Relaxed structures: In2Te5

In In2Te5, every In atom was replaced by Ga or Tl. Each began in the structure of In2Te5, and the atoms and the lattice relaxed within its symmetry.

In2Te5 (I4/m), relaxed in LDA (Quantum ESPRESSO):
{"group": "I4/m", "cell": {"a": 7.858, "c": 7.189}, "sites": [["In", "4d", 0, 0.5, 0.25], ["Te", "2a", 0, 0, 0], ["Te", "8h", 0.1792, 0.7071, 0.5]]}

Tl2Te5 (I4/m), relaxed in r2SCAN (VASP):
{"group": "I4/m", "cell": {"a": 8.243, "c": 7.566}, "sites": [["Te", "2a", 0, 0, 0], ["Te", "8h", 0.1864, 0.6935, 0.5], ["Tl", "4d", 0, 0.5, 0.25]]}
